Relaxed structures: HfNbS4

Biaxial strain was applied to a sheet of HfNbS4 in its plane. Positive strain is tensile. Only the atoms relaxed in the strained cells.

A sheet of HfNbS4, relaxed in LDA (GPAW):
6
Lattice="5.9424 0 0 0 3.4108 0 0 0 16.0379" pbc="T T F"
S 2.012 0 6.531
S 4.909 1.705 6.518
Hf 0 0 8.019
Nb 2.971 1.705 8.019
S 3.931 0 9.507
S 1.034 1.705 9.52

A sheet of HfNbS4, -2% biaxial strain in its plane, relaxed in PBEsol (VASP):
6
Lattice="5.8682 0 0 0 3.3675 0 0 0 16.0379" pbc="T T F"
S 1.982 0 6.493
S 4.85 1.684 6.482
Hf 0 0 8.019
Nb 2.934 1.684 8.019
S 3.887 0 9.544
S 1.018 1.684 9.556

A sheet of HfNbS4, -2% biaxial strain in its plane, relaxed in LDA (GPAW):
6
Lattice="5.8238 0 0 0 3.3428 0 0 0 16.0379" pbc="T T F"
S 1.97 0 6.502
S 4.812 1.671 6.488
Hf 0 0 8.019
Nb 2.912 1.671 8.019
S 3.854 0 9.536
S 1.012 1.671 9.55

A sheet of HfNbS4, -1% biaxial strain in its plane, relaxed in PBEsol (VASP):
6
Lattice="5.9281 0 0 0 3.4018 0 0 0 16.0379" pbc="T T F"
S 2.003 0 6.508
S 4.898 1.701 6.497
Hf 0 0 8.019
Nb 2.964 1.701 8.019
S 3.925 0 9.53
S 1.03 1.701 9.541

A sheet of HfNbS4, -1% biaxial strain in its plane, relaxed in LDA (GPAW):
6
Lattice="5.8832 0 0 0 3.3769 0 0 0 16.0379" pbc="T T F"
S 1.991 0 6.516
S 4.86 1.688 6.503
Hf 0 0 8.019
Nb 2.942 1.688 8.019
S 3.892 0 9.522
S 1.023 1.688 9.535

A sheet of HfNbS4, +1% biaxial strain in its plane, relaxed in PBEsol (VASP):
6
Lattice="6.0478 0 0 0 3.4706 0 0 0 16.0379" pbc="T T F"
S 2.044 0 6.538
S 4.997 1.735 6.527
Hf 0 0 8.019
Nb 3.024 1.735 8.019
S 4.004 0 9.5
S 1.051 1.735 9.511

A sheet of HfNbS4, +1% biaxial strain in its plane, relaxed in LDA (GPAW):
6
Lattice="6.002 0 0 0 3.4451 0 0 0 16.0379" pbc="T T F"
S 2.032 0 6.546
S 4.958 1.723 6.533
Hf 0 0 8.019
Nb 3.001 1.723 8.019
S 3.97 0 9.492
S 1.045 1.723 9.505

A sheet of HfNbS4, +2% biaxial strain in its plane, relaxed in PBEsol (VASP):
6
Lattice="6.1077 0 0 0 3.5049 0 0 0 16.0379" pbc="T T F"
S 5.046 1.752 6.542
S 2.065 0 6.553
Hf 0 0 8.019
Nb 3.054 1.752 8.019
S 4.043 0 9.485
S 1.062 1.752 9.496

A sheet of HfNbS4, +2% biaxial strain in its plane, relaxed in LDA (GPAW):
6
Lattice="6.0615 0 0 0 3.4792 0 0 0 16.0379" pbc="T T F"
S 5.007 1.74 6.549
S 2.053 0 6.561
Hf 0 0 8.019
Nb 3.031 1.74 8.019
S 4.008 0 9.477
S 1.055 1.74 9.489
